Relaxed structures from a DFT study of interstitial F in RuSi (P213)

They can include metastable forms and reference structures, such as a clean host or a free molecule. Learned potentials proposed many of the starting structures, and made any amorphous part.

A periodic cell (FRu36Si36, charge -1), relaxed in r2SCAN:
73
Lattice="0 -4.7051 -9.4102 -9.4102 0 4.7051 -4.7051 9.4102 0" pbc="T T T"
Ru -5.22 2.901 -7.651
Si -2.759 -2.776 -7.474
Si -5.052 -4.361 -6.671
Si -5.108 0.443 -6.694
Si -5.099 5.113 -6.675
Ru -7.656 -0.392 -6.594
Ru -7.583 4.132 -6.558
Ru -2.933 -0.595 -6.469
Ru -6.404 -3.166 -5.309
Ru -1.77 -2.942 -5.273
Ru -11.196 1.782 -5.267
Ru -6.459 1.843 -5.294
Si -9.08 -1.899 -5.175
Si -8.98 2.799 -5.111
Si -4.263 2.771 -5.113
Si -4.204 -2.06 -5.042
F -6.604 -1.122 -5.026
Si -11.335 -0.423 -4.302
Si -1.918 -0.436 -4.286
Si -11.366 4.188 -4.286
Si -6.6 4.25 -4.327
Ru -8.836 -4.115 -4.173
Ru -8.851 0.591 -4.167
Ru -4.128 0.545 -4.121
Ru -8.744 5.166 -4.088
Ru -4.145 5.22 -4.146
Si -6.486 0.042 -3.794
Ru -9.973 -1.794 -2.92
Ru -9.97 2.882 -2.885
Ru -5.283 2.872 -2.897
Ru -5.258 7.568 -2.931
Si -7.416 -2.783 -2.783
Ru -5.187 -1.83 -2.776
Si -12.187 1.921 -2.759
Si -2.763 1.925 -2.763
Si -7.559 1.999 -2.7
Si -7.46 6.625 -2.746
Si -9.834 0.393 -1.939
Si -9.799 5.108 -1.922
Si -5.124 5.079 -1.938
Ru -7.612 -0.565 -1.772
Ru -2.81 -0.557 -1.771
Si -4.993 0.401 -1.816
Ru -12.307 4.144 -1.803
Ru -2.914 4.132 -1.795
Ru -7.596 4.128 -1.738
Ru -11.215 1.771 -0.563
Ru -1.801 1.797 -0.555
Ru -11.231 6.462 -0.551
Ru -6.473 6.476 -0.56
Ru -6.491 1.758 -0.545
Si -8.994 -1.98 -0.416
Si -9.007 2.757 -0.399
Si -4.3 2.766 -0.402
Si -4.282 7.449 -0.432
Si -9.002 7.463 -0.448
Si -6.657 -0.425 0.436
Si -11.352 4.267 0.403
Si -6.646 4.3 0.437
Si -6.609 9.002 0.427
Ru -4.127 0.547 0.548
Ru -4.118 5.239 0.547
Ru -8.874 5.272 0.524
Ru -8.85 0.558 0.571
Ru -9.982 2.9 1.786
Ru -5.292 2.897 1.776
Ru -9.973 7.599 1.771
Si -12.182 6.615 1.922
Si -7.45 6.652 1.878
Si -7.494 1.938 1.99
Si -9.87 5.145 2.711
Si -9.829 0.378 2.77
Ru -12.33 8.79 2.903

A periodic cell (FRu36Si36, charge +1), relaxed in r2SCAN:
73
Lattice="0 -4.7051 -9.4102 -9.4102 0 4.7051 -4.7051 9.4102 0" pbc="T T T"
Ru -5.269 2.85 -7.623
Si -2.774 -2.754 -7.486
Si -5.069 -4.35 -6.693
Si -5.096 0.409 -6.664
Si -5.218 5.02 -6.672
Ru -7.557 -0.572 -6.455
Ru -2.899 -0.559 -6.494
Ru -7.59 4.128 -6.503
Ru -6.508 -3.037 -5.502
Ru -1.794 -2.922 -5.285
Ru -11.165 1.759 -5.268
Ru -6.466 1.803 -5.272
Si -8.996 -1.964 -5.141
Si -4.345 -1.936 -5.145
Si -8.971 2.755 -5.117
Si -4.266 2.768 -5.119
Si -11.384 4.188 -4.375
Si -11.332 -0.426 -4.316
Si -1.927 -0.407 -4.301
Si -6.624 4.301 -4.292
Ru -8.925 -4.227 -4.234
Si -6.547 -0.309 -4.238
Ru -8.823 5.275 -4.16
Ru -4.141 5.283 -4.175
Ru -8.808 0.555 -4.128
Ru -4.115 0.567 -4.146
F -6.755 -2.749 -3.474
Ru -9.969 -1.82 -2.918
Ru -9.963 2.926 -2.931
Ru -5.25 2.904 -2.921
Ru -5.288 7.597 -2.909
Ru -5.141 -1.759 -2.761
Si -12.164 1.926 -2.783
Si -7.451 1.941 -2.767
Si -2.742 1.944 -2.785
Si -7.48 6.642 -2.756
Si -7.943 -2.92 -2.279
Si -5.099 5.112 -1.961
Si -9.816 0.403 -1.946
Si -5.054 0.454 -1.909
Si -9.754 5.109 -1.907
Ru -7.587 -0.557 -1.756
Ru -2.857 -0.54 -1.785
Ru -12.324 4.143 -1.809
Ru -7.584 4.131 -1.803
Ru -2.883 4.153 -1.823
Ru -11.187 1.798 -0.577
Ru -6.481 1.788 -0.56
Ru -1.793 1.811 -0.586
Ru -6.481 6.474 -0.569
Ru -11.137 6.461 -0.501
Si -8.988 2.765 -0.433
Si -4.262 2.767 -0.438
Si -4.298 7.445 -0.436
Si -8.915 7.46 -0.388
Si -9.052 -1.848 -0.335
Si -6.623 -0.418 0.435
Si -11.336 4.265 0.419
Si -6.603 4.286 0.401
Si -6.593 8.998 0.393
Ru -8.855 0.548 0.549
Ru -4.111 0.55 0.55
Ru -4.109 5.253 0.538
Ru -8.797 5.237 0.574
Ru -5.236 2.91 1.748
Si -7.462 1.973 1.818
Ru -9.943 2.896 1.784
Ru -9.934 7.578 1.789
Si -12.144 6.589 1.927
Si -7.455 6.618 1.941
Si -9.814 0.39 2.764
Si -9.772 5.091 2.777
Ru -12.319 8.755 2.858

A periodic cell (FRu36Si36, atomic moments summing to 1 μB), relaxed in r2SCAN:
73
Lattice="0 -4.7051 -9.4102 -9.4102 0 4.7051 -4.7051 9.4102 0" pbc="T T T"
Ru -5.27 2.832 -7.618
Si -2.775 -2.75 -7.486
Si -5.073 -4.357 -6.696
Si -5.101 0.411 -6.666
Si -5.219 5.011 -6.67
Ru -7.559 -0.568 -6.461
Ru -2.903 -0.557 -6.492
Ru -7.589 4.13 -6.506
Ru -6.479 -3.018 -5.513
Ru -1.794 -2.926 -5.287
Ru -11.166 1.76 -5.272
Ru -6.471 1.805 -5.261
Si -8.986 -1.973 -5.139
Si -4.343 -1.932 -5.134
Si -8.971 2.756 -5.117
Si -4.27 2.767 -5.123
Si -11.388 4.202 -4.393
Si -11.33 -0.424 -4.319
Si -1.932 -0.408 -4.3
Si -6.629 4.296 -4.292
Ru -8.945 -4.221 -4.214
Si -6.549 -0.315 -4.246
Ru -4.142 5.282 -4.174
Ru -8.809 0.556 -4.125
Ru -4.118 0.568 -4.143
Ru -8.818 5.278 -4.149
F -6.752 -2.748 -3.481
Ru -9.969 -1.811 -2.917
Ru -9.969 2.931 -2.936
Ru -5.247 2.904 -2.919
Ru -5.3 7.593 -2.916
Si -12.166 1.929 -2.784
Si -7.45 1.94 -2.765
Si -2.74 1.944 -2.784
Si -7.48 6.645 -2.755
Ru -5.145 -1.753 -2.749
Si -7.942 -2.922 -2.286
Si -5.098 5.113 -1.959
Si -9.814 0.408 -1.943
Si -5.05 0.456 -1.904
Si -9.754 5.108 -1.905
Ru -7.586 -0.558 -1.753
Ru -2.853 -0.537 -1.783
Ru -12.322 4.144 -1.807
Ru -7.58 4.129 -1.803
Ru -2.882 4.154 -1.824
Ru -11.19 1.799 -0.577
Ru -6.481 1.784 -0.558
Ru -1.791 1.812 -0.586
Ru -6.48 6.476 -0.568
Ru -11.141 6.459 -0.499
Si -8.99 2.766 -0.434
Si -4.26 2.767 -0.441
Si -8.916 7.456 -0.394
Si -4.299 7.453 -0.434
Si -9.053 -1.851 -0.337
Si -6.625 -0.424 0.443
Si -11.337 4.263 0.419
Si -6.603 4.286 0.401
Si -6.59 8.996 0.4
Ru -8.857 0.55 0.548
Ru -4.108 0.552 0.55
Ru -4.105 5.253 0.534
Ru -8.798 5.231 0.572
Ru -5.233 2.912 1.74
Si -7.461 1.969 1.822
Ru -9.945 2.897 1.784
Ru -9.916 7.576 1.785
Si -12.138 6.589 1.921
Si -7.459 6.617 1.944
Si -9.81 0.385 2.77
Si -9.772 5.093 2.775
Ru -12.327 8.744 2.842

A periodic cell (FRu36Si36, charge -1), relaxed in r2SCAN:
73
Lattice="0 -4.7051 -9.4102 -9.4102 0 4.7051 -4.7051 9.4102 0" pbc="T T T"
Ru -5.256 2.949 -7.589
Si -2.734 -2.747 -7.43
Si -5.112 -4.29 -6.584
Si -5.096 0.444 -6.611
Si -5.082 5.133 -6.636
Ru -7.623 -0.546 -6.462
Ru -2.885 -0.533 -6.502
Ru -7.605 4.172 -6.478
Ru -1.736 -2.911 -5.265
Ru -11.202 1.789 -5.27
Ru -6.522 1.803 -5.273
Ru -6.486 -2.908 -5.239
Si -4.287 2.78 -5.17
Si -8.99 -1.917 -5.078
Si -4.281 -1.906 -5.11
Si -8.988 2.773 -5.124
Si -11.336 -0.399 -4.262
Si -6.634 -0.386 -4.276
Si -1.975 -0.335 -4.307
Si -11.343 4.296 -4.299
Si -6.622 4.271 -4.324
Ru -4.155 0.594 -4.192
Ru -4.062 5.1 -4.223
Ru -8.838 -4.13 -4.148
Ru -8.844 0.573 -4.121
Ru -8.793 5.319 -4.116
Ru -9.943 -1.776 -2.882
Ru -5.269 -1.77 -2.902
Ru -0.631 -1.524 -2.923
Ru -9.94 2.931 -2.937
Ru -5.277 2.86 -2.931
Si -7.47 -2.74 -2.762
Si -12.137 1.968 -2.776
Si -2.774 1.91 -2.726
Si -7.488 1.956 -2.748
Si -7.538 6.792 -2.699
F -5.115 5.832 -2.648
Si -5.157 0.453 -1.959
Si -9.808 0.422 -1.913
Si -9.821 5.144 -1.94
Ru -7.599 -0.534 -1.763
Ru -2.898 4.118 -1.768
Ru -12.267 4.172 -1.832
Ru -7.614 4.174 -1.759
Ru -3.003 -0.443 -1.733
Si -5.264 4.67 -1.425
Ru -11.172 1.825 -0.565
Ru -11.194 6.527 -0.558
Ru -6.464 1.831 -0.54
Ru -1.789 1.817 -0.488
Si -8.988 2.809 -0.395
Ru -6.586 6.545 -0.418
Si -8.985 7.495 -0.374
Si -4.354 7.515 -0.416
Si -8.959 -1.919 -0.332
Si -4.204 2.712 -0.317
Si -6.617 -0.369 0.432
Si -11.276 4.264 0.368
Si -6.664 9.012 0.445
Si -6.753 4.317 0.549
Ru -8.815 0.635 0.574
Ru -8.928 5.25 0.61
Ru -4.144 5.295 0.584
Ru -4.147 0.587 0.65
Ru -9.982 2.888 1.83
Ru -5.272 2.952 1.829
Ru -9.944 7.633 1.807
Si -12.07 6.632 1.876
Si -7.483 6.677 1.93
Si -7.454 1.951 1.969
Si -9.783 0.524 2.812
Si -9.837 5.097 2.809
Ru -12.296 8.837 2.9

A periodic cell (FRu80Si80, charge -1), relaxed in r2SCAN:
161
Lattice="4.7051 9.4102 9.4102 9.4102 -4.7051 9.4102 4.7051 9.4102 -9.4102" pbc="T T T"
Ru 6.49 8.847 -6.504
Si 5.122 7.475 -5.119
Si 7.487 8.957 -4.343
Si 7.4 13.76 -4.314
Ru 5.264 5.269 -4.147
Ru 5.309 9.994 -4.119
Ru 8.826 7.543 -2.938
Ru 4.151 7.624 -2.918
Ru 8.769 12.576 -2.948
Si 6.622 6.625 -2.751
Si 6.564 11.469 -2.702
F 9.008 10.526 -2.642
Si 4.284 5.119 -1.942
Si 8.984 5.11 -1.944
Si 9.016 14.637 -1.927
Ru 6.482 4.157 -1.787
Ru 6.488 8.845 -1.758
Ru 11.204 8.795 -1.791
Si 8.836 9.357 -1.446
Ru 2.912 1.797 -0.567
Ru 12.33 6.478 -0.551
Ru 7.638 6.495 -0.548
Si 5.111 2.776 -0.411
Si 9.91 7.381 -0.358
Si 5.106 7.466 -0.407
Ru 7.514 11.234 -0.427
Si 9.751 12.208 -0.431
Si 2.76 4.296 0.418
Si 7.465 4.297 0.422
Si 12.176 4.279 0.417
Si 12.173 9.004 0.415
Si 7.436 13.713 0.423
Si 7.354 9.002 0.539
Ru 9.967 14.685 0.545
Ru 0.564 0.566 0.57
Ru 9.977 5.241 0.592
Ru 5.273 5.268 0.571
Ru 5.176 9.947 0.59
Ru 9.962 9.985 0.574
Ru 4.138 2.924 1.787
Ru 8.831 2.93 1.806
Ru 4.124 7.593 1.797
Ru 8.849 7.624 1.796
Ru 13.548 7.626 1.787
Ru 8.844 12.356 1.806
Ru 8.849 17.036 1.798
Si 1.946 1.943 1.938
Si 6.634 1.946 1.938
Si 6.625 11.361 1.92
Si 11.341 11.378 1.928
Si 11.346 16.053 1.923
Si 6.642 6.637 1.952
Si 11.356 6.639 1.957
Si 4.304 0.4 2.757
Si 4.287 5.121 2.777
Si 8.994 5.117 2.79
Si 13.708 5.124 2.774
Si 9.003 9.833 2.78
Si 13.69 9.833 2.765
Si 8.994 14.548 2.76
Ru 6.481 4.136 2.94
Ru 11.206 4.144 2.93
Ru 6.484 8.852 2.922
Ru 11.205 8.852 2.919
Ru 11.192 13.574 2.902
Ru 2.948 1.784 4.115
Ru 7.624 1.788 4.144
Ru 12.325 1.793 4.147
Ru 7.628 6.507 4.145
Ru 12.343 6.5 4.147
Ru 7.612 11.199 4.137
Ru 12.297 11.225 4.123
Ru 12.325 15.898 4.125
Si 9.83 2.766 4.286
Si 5.098 7.496 4.291
Si 9.827 7.483 4.291
Si 14.539 7.484 4.297
Si 9.818 12.183 4.279
Si 14.503 12.192 4.277
Si 5.136 2.761 4.359
Si 7.531 -0.459 5.068
Si 7.473 4.313 5.127
Si 12.189 4.303 5.127
Si 7.471 9.001 5.122
Si 12.177 9.018 5.112
Si 7.47 13.704 5.12
Si 12.167 13.702 5.106
Ru 5.324 0.372 5.167
Ru 14.636 9.994 5.228
Ru 9.975 0.561 5.273
Ru 5.277 5.336 5.266
Ru 9.983 5.283 5.272
Ru 5.265 9.967 5.268
Ru 9.967 9.979 5.268
Ru 14.672 14.663 5.254
Ru 8.859 -1.811 6.502
Ru 8.882 2.931 6.484
Ru 4.121 7.635 6.505
Ru 8.851 7.63 6.497
Ru 13.536 7.63 6.499
Ru 8.842 12.328 6.489
Ru 13.532 12.328 6.492
Si 6.658 -2.803 6.637
Si 6.738 1.916 6.553
Si 11.358 1.944 6.64
Si 6.654 6.657 6.64
Si 11.346 6.659 6.643
Si 6.643 11.347 6.641
Si 11.333 11.363 6.642
Si 16.021 11.34 6.662
Si 9 0.398 7.47
Si 9.004 5.128 7.471
Si 13.692 5.128 7.479
Si 8.994 9.831 7.474
Si 13.652 9.859 7.451
Ru 11.202 -0.563 7.623
Ru 6.499 4.122 7.587
Ru 11.209 4.15 7.622
Ru 6.491 8.852 7.623
Ru 11.196 8.864 7.622
Ru 15.886 13.553 7.623
Ru 15.8 8.946 7.666
Ru 7.608 1.778 8.807
Ru 12.322 1.787 8.843
Ru 7.617 6.492 8.838
Ru 12.307 6.511 8.841
Ru 12.309 11.219 8.856
Ru 17.018 11.229 8.873
Si 9.824 -1.937 8.999
Si 9.814 2.764 8.975
Si 5.117 7.486 9.004
Si 9.82 7.476 8.989
Si 14.521 7.478 9.014
Si 14.513 12.185 9.008
Si 7.454 4.282 9.791
Si 12.173 4.296 9.828
Si 7.47 9.003 9.82
Si 12.175 9.013 9.827
Ru 9.96 0.566 9.961
Ru 9.965 5.267 9.964
Ru 9.962 9.981 9.967
Ru 14.659 10.01 10.017
Ru 8.831 2.918 11.172
Ru 8.845 7.621 11.187
Ru 13.551 7.619 11.19
Si 11.335 1.936 11.344
Si 11.358 6.633 11.326
Si 16.053 11.361 11.359
Si 8.984 5.112 12.155
Si 13.674 5.095 12.191
Si 13.695 9.818 12.186
Ru 11.192 -0.551 12.308
Ru 11.186 4.143 12.312
Ru 11.226 8.839 12.28
Ru 15.899 8.85 12.341
Ru 12.323 6.491 13.548
Ru 12.311 1.807 13.553
Si 9.835 7.442 13.657
Si 14.53 7.46 13.695
Si 12.162 4.281 14.52
Si 13.7 5.117 16.883

A periodic cell (FRu80Si80, atomic moments summing to 1 μB), relaxed in r2SCAN:
161
Lattice="4.7051 9.4102 9.4102 9.4102 -4.7051 9.4102 4.7051 9.4102 -9.4102" pbc="T T T"
Ru 6.467 8.842 -6.499
Si 5.11 7.463 -5.125
Si 7.459 8.975 -4.277
Si 7.471 13.717 -4.253
Ru 5.275 5.275 -4.146
Ru 5.259 9.992 -4.145
Ru 4.142 7.628 -2.925
Ru 8.848 7.617 -2.919
Ru 8.857 12.324 -2.899
Si 6.644 6.639 -2.768
Si 6.646 11.341 -2.755
Si 4.29 5.124 -1.954
Si 8.985 5.115 -1.94
Si 8.999 9.817 -1.934
Si 8.997 14.528 -1.936
Ru 6.478 4.139 -1.777
Ru 6.494 8.848 -1.796
Ru 11.2 8.844 -1.792
Ru 2.914 1.694 -0.804
Ru 7.619 6.5 -0.567
Ru 12.293 6.494 -0.587
Ru 7.62 11.192 -0.56
Si 5.049 2.777 -0.425
Si 5.127 7.481 -0.413
Si 9.823 7.464 -0.421
Si 9.824 12.17 -0.414
Si 7.478 4.289 0.408
Si 12.179 4.269 0.398
Si 7.469 8.992 0.411
Si 12.171 8.992 0.399
Si 7.463 13.691 0.417
Ru 0.435 0.469 0.509
Si 2.848 4.405 0.454
Ru 5.274 5.278 0.572
Ru 9.966 5.252 0.564
Ru 5.264 9.966 0.563
Ru 9.976 9.972 0.56
Ru 9.971 14.658 0.554
F 2.632 1.974 1.231
Ru 8.848 2.901 1.783
Ru 4.138 7.622 1.792
Ru 8.85 7.62 1.782
Ru 13.539 7.597 1.785
Ru 8.843 12.319 1.788
Ru 8.813 16.949 1.8
Si 6.654 6.647 1.941
Si 11.329 6.64 1.925
Si 6.639 11.342 1.932
Si 11.351 11.346 1.933
Si 11.341 16.04 1.928
Si 6.646 1.949 1.953
Ru 4.242 2.975 1.962
Si 1.447 1.777 2.416
Si 4.341 0.423 2.807
Si 13.578 5.005 2.753
Si 8.989 5.109 2.764
Si 4.342 5.176 2.81
Si 8.999 9.814 2.761
Si 13.698 9.82 2.764
Si 8.99 14.521 2.768
Ru 11.186 4.127 2.91
Ru 6.541 4.168 2.926
Ru 6.49 8.84 2.913
Ru 11.204 8.843 2.904
Ru 11.2 13.552 2.908
Ru 7.624 1.785 4.144
Ru 7.633 6.503 4.143
Ru 12.314 6.49 4.139
Ru 7.612 11.185 4.127
Ru 12.322 11.196 4.136
Ru 12.325 15.912 4.134
Ru 2.948 1.773 4.213
Ru 12.312 1.777 4.158
Si 9.825 2.748 4.296
Si 5.17 2.773 4.322
Si 5.116 7.47 4.295
Si 9.833 7.458 4.279
Si 9.825 12.17 4.264
Si 14.52 12.178 4.291
Si 14.463 7.561 4.377
Si 7.482 -0.422 5.126
Si 7.49 4.299 5.129
Si 12.17 4.283 5.119
Si 7.459 8.977 5.122
Si 12.162 8.998 5.123
Si 7.469 13.704 5.115
Si 12.172 13.707 5.115
Ru 9.971 0.549 5.284
Ru 5.284 0.555 5.284
Ru 9.978 5.243 5.262
Ru 5.267 5.259 5.267
Ru 5.248 9.957 5.254
Ru 9.973 9.966 5.252
Ru 14.658 9.972 5.287
Ru 14.669 14.676 5.267
Ru 8.855 12.337 6.438
Ru 8.857 -1.797 6.499
Ru 8.852 2.906 6.5
Ru 4.102 7.603 6.475
Ru 8.87 7.589 6.482
Ru 13.528 7.619 6.523
Si 6.634 11.378 6.531
Ru 13.533 12.328 6.49
Si 6.641 -2.769 6.63
Si 11.349 1.94 6.637
Si 6.661 6.598 6.624
Si 16.036 11.343 6.649
Si 11.332 11.352 6.643
Si 6.66 1.927 6.652
Si 11.33 6.63 6.651
Si 9.018 9.761 7.419
Si 9.023 0.394 7.492
Si 9.001 5.111 7.47
Si 13.697 5.119 7.469
Si 13.692 9.825 7.487
Ru 6.5 4.129 7.622
Ru 11.197 4.143 7.624
Ru 6.453 8.747 7.552
Ru 11.203 8.841 7.624
Ru 15.897 8.833 7.626
Ru 15.884 13.541 7.619
Ru 11.235 -0.564 7.657
Ru 7.637 1.775 8.85
Ru 12.336 1.823 8.834
Ru 7.617 6.473 8.847
Ru 12.318 11.2 8.84
Ru 17.015 11.183 8.842
Ru 12.319 6.49 8.853
Si 9.814 -1.992 8.967
Si 9.834 2.759 9.002
Si 5.085 7.451 8.979
Si 9.814 7.474 8.993
Si 14.521 7.464 9
Si 14.519 12.165 8.992
Si 7.406 8.911 9.729
Si 7.471 4.278 9.825
Si 12.17 4.295 9.829
Si 12.171 9.004 9.828
Ru 10.001 0.551 9.991
Ru 9.965 5.272 9.979
Ru 9.987 10.002 9.979
Ru 14.666 9.958 9.973
Ru 8.85 2.909 11.199
Ru 13.543 7.614 11.197
Ru 8.829 7.653 11.185
Si 11.341 6.641 11.348
Si 11.346 1.946 11.36
Si 16.03 11.322 11.358
Si 8.991 5.121 12.174
Si 13.697 5.116 12.176
Si 13.698 9.815 12.179
Ru 11.193 4.145 12.326
Ru 11.21 8.838 12.33
Ru 15.897 8.837 12.326
Ru 11.199 -0.557 12.377
Ru 12.311 1.793 13.559
Ru 12.318 6.493 13.551
Si 9.821 7.472 13.698
Si 14.515 7.466 13.691
Si 12.162 4.29 14.528
Si 13.69 5.088 16.877

A periodic cell (FRu80Si80, charge +1), relaxed in r2SCAN:
161
Lattice="4.7051 9.4102 9.4102 9.4102 -4.7051 9.4102 4.7051 9.4102 -9.4102" pbc="T T T"
Ru 6.463 8.844 -6.506
Si 5.112 7.464 -5.123
Si 7.459 8.976 -4.279
Si 7.472 13.714 -4.253
Ru 5.26 9.997 -4.151
Ru 5.271 5.272 -4.148
Ru 4.141 7.628 -2.925
Ru 8.847 7.615 -2.918
Ru 8.857 12.321 -2.9
Si 6.644 6.639 -2.769
Si 6.646 11.34 -2.754
Si 4.289 5.123 -1.952
Si 8.985 5.113 -1.945
Si 8.999 9.817 -1.937
Si 8.995 14.523 -1.937
Ru 6.477 4.138 -1.778
Ru 6.494 8.847 -1.799
Ru 11.201 8.842 -1.795
Ru 2.876 1.665 -0.795
Ru 7.618 6.495 -0.57
Ru 12.291 6.49 -0.591
Ru 7.619 11.189 -0.559
Si 5.039 2.77 -0.435
Si 5.125 7.482 -0.413
Si 9.822 7.462 -0.423
Si 9.822 12.169 -0.413
Si 7.477 4.288 0.406
Si 12.171 4.269 0.388
Si 7.468 8.989 0.409
Si 12.169 8.99 0.4
Si 7.461 13.688 0.415
Ru 0.453 0.463 0.477
Si 2.845 4.415 0.467
Ru 5.275 5.279 0.565
Ru 9.963 5.252 0.559
Ru 5.263 9.969 0.559
Ru 9.975 9.972 0.557
Ru 9.967 14.66 0.554
F 2.626 1.98 1.232
Ru 8.846 2.901 1.783
Ru 4.136 7.621 1.792
Ru 8.85 7.617 1.781
Ru 13.538 7.586 1.784
Ru 8.844 12.318 1.789
Ru 8.814 16.971 1.793
Si 6.642 1.945 1.948
Ru 4.243 2.977 1.948
Si 6.654 6.643 1.938
Si 11.324 6.639 1.927
Si 6.639 11.342 1.931
Si 11.35 11.344 1.934
Si 11.341 16.036 1.932
Si 1.448 1.777 2.419
Si 13.577 5.019 2.747
Si 4.341 0.42 2.804
Si 8.987 5.109 2.76
Si 4.341 5.178 2.805
Si 8.997 9.815 2.757
Si 13.695 9.815 2.763
Si 8.991 14.518 2.767
Ru 11.183 4.13 2.911
Ru 6.536 4.164 2.923
Ru 6.491 8.837 2.908
Ru 11.202 8.842 2.903
Ru 11.2 13.55 2.909
Ru 7.626 1.784 4.144
Ru 7.63 6.498 4.142
Ru 12.31 6.491 4.14
Ru 7.613 11.187 4.127
Ru 12.322 11.193 4.136
Ru 12.324 15.912 4.136
Ru 2.954 1.772 4.208
Ru 12.316 1.78 4.15
Si 9.825 2.748 4.296
Si 5.174 2.771 4.325
Si 5.116 7.469 4.292
Si 9.829 7.46 4.281
Si 9.825 12.168 4.268
Si 14.518 12.176 4.292
Si 14.464 7.561 4.382
Si 7.482 -0.422 5.123
Si 7.49 4.295 5.127
Si 12.17 4.287 5.118
Si 7.46 8.979 5.11
Si 12.162 8.996 5.121
Si 7.472 13.703 5.114
Si 12.171 13.705 5.115
Ru 5.249 9.957 5.248
Ru 9.971 9.964 5.25
Ru 5.285 0.555 5.278
Ru 9.976 0.55 5.282
Ru 5.266 5.258 5.264
Ru 9.975 5.251 5.263
Ru 14.659 9.973 5.284
Ru 14.669 14.677 5.262
Ru 8.858 -1.799 6.498
Ru 8.852 2.904 6.498
Ru 4.114 7.603 6.479
Ru 8.852 7.591 6.484
Ru 13.527 7.619 6.526
Si 6.634 11.381 6.522
Ru 8.855 12.331 6.45
Ru 13.533 12.325 6.491
Si 6.639 -2.767 6.625
Si 11.349 1.943 6.635
Si 6.658 6.588 6.63
Si 11.334 11.35 6.642
Si 16.038 11.342 6.65
Si 6.659 1.924 6.653
Si 11.332 6.628 6.655
Si 9.02 9.768 7.42
Si 9.024 0.395 7.491
Si 8.999 5.107 7.47
Si 13.698 5.12 7.467
Si 13.692 9.824 7.486
Ru 6.498 4.127 7.621
Ru 11.197 4.144 7.621
Ru 6.465 8.747 7.563
Ru 11.196 8.836 7.625
Ru 15.896 8.834 7.624
Ru 15.886 13.541 7.613
Ru 11.235 -0.573 7.664
Ru 7.637 1.775 8.85
Ru 12.333 1.821 8.834
Ru 12.314 11.198 8.84
Ru 17.014 11.179 8.843
Ru 7.619 6.47 8.851
Ru 12.318 6.487 8.855
Si 9.798 -1.981 8.967
Si 9.832 2.759 9.003
Si 5.086 7.441 8.979
Si 9.813 7.471 8.997
Si 14.52 7.464 9
Si 14.516 12.165 8.99
Si 7.408 8.893 9.743
Si 7.468 4.276 9.826
Si 12.169 4.294 9.829
Si 12.17 9.003 9.828
Ru 9.996 0.551 9.988
Ru 9.965 5.272 9.979
Ru 9.977 9.998 9.969
Ru 14.666 9.962 9.97
Ru 8.85 2.908 11.198
Ru 8.831 7.646 11.19
Ru 13.546 7.615 11.198
Si 11.345 6.64 11.348
Si 11.342 1.947 11.363
Si 16.029 11.326 11.356
Si 8.989 5.117 12.175
Si 13.697 5.115 12.172
Si 13.698 9.816 12.176
Ru 11.192 4.145 12.326
Ru 11.21 8.84 12.324
Ru 15.897 8.839 12.326
Ru 11.199 -0.557 12.378
Ru 12.312 1.791 13.562
Ru 12.321 6.492 13.55
Si 9.822 7.472 13.699
Si 14.516 7.466 13.689
Si 12.162 4.287 14.527
Si 13.687 5.091 16.866

A periodic cell (FRu36Si36, charge +1), relaxed in HSE06:
73
Lattice="0 -4.7051 -9.4102 -9.4102 0 4.7051 -4.7051 9.4102 0" pbc="T T T"
Ru -5.282 2.869 -7.639
Si -2.767 -2.751 -7.48
Si -5.07 -4.353 -6.694
Si -5.096 0.406 -6.666
Si -5.215 5.016 -6.676
Ru -2.909 -0.572 -6.485
Ru -7.602 4.12 -6.49
Ru -7.567 -0.583 -6.44
Ru -6.517 -3.067 -5.49
Ru -1.772 -2.931 -5.297
Ru -11.152 1.745 -5.277
Ru -6.456 1.799 -5.284
Si -8.993 -1.973 -5.14
Si -4.347 -1.945 -5.147
Si -8.977 2.753 -5.114
Si -4.27 2.766 -5.114
Si -11.386 4.182 -4.381
Si -11.336 -0.427 -4.321
Si -1.938 -0.408 -4.302
Si -6.63 4.308 -4.293
Ru -8.92 -4.23 -4.239
Si -6.559 -0.292 -4.241
Ru -8.808 5.296 -4.155
Ru -4.123 5.287 -4.154
Ru -8.798 0.57 -4.114
Ru -4.113 0.579 -4.136
F -6.738 -2.727 -3.496
Ru -9.966 -1.814 -2.93
Ru -9.974 2.939 -2.94
Ru -5.262 2.921 -2.93
Ru -5.295 7.613 -2.918
Ru -5.167 -1.739 -2.77
Si -12.16 1.929 -2.777
Si -7.449 1.95 -2.758
Si -2.738 1.946 -2.78
Si -7.473 6.652 -2.755
Si -7.917 -2.918 -2.313
Si -5.097 5.11 -1.96
Si -9.806 0.402 -1.948
Si -5.048 0.453 -1.905
Si -9.753 5.114 -1.917
Ru -2.875 -0.554 -1.778
Ru -12.34 4.138 -1.808
Ru -7.601 4.125 -1.789
Ru -2.898 4.136 -1.808
Ru -7.599 -0.575 -1.741
Ru -11.177 1.786 -0.585
Ru -6.475 1.779 -0.569
Ru -1.782 1.801 -0.599
Ru -6.472 6.465 -0.581
Ru -11.132 6.453 -0.519
Si -8.993 2.76 -0.429
Si -4.27 2.766 -0.427
Si -4.301 7.434 -0.434
Si -8.928 7.457 -0.387
Si -9.043 -1.862 -0.323
Si -6.623 -0.418 0.429
Si -11.337 4.268 0.412
Si -6.609 4.291 0.401
Si -6.605 9.001 0.383
Ru -8.839 0.557 0.563
Ru -4.104 0.563 0.561
Ru -8.789 5.25 0.587
Ru -4.104 5.262 0.553
Ru -5.245 2.915 1.749
Si -7.451 1.968 1.834
Ru -9.948 2.909 1.775
Ru -9.943 7.592 1.779
Si -12.133 6.585 1.931
Si -7.452 6.627 1.943
Si -9.808 0.391 2.761
Si -9.764 5.087 2.776
Ru -12.332 8.731 2.868
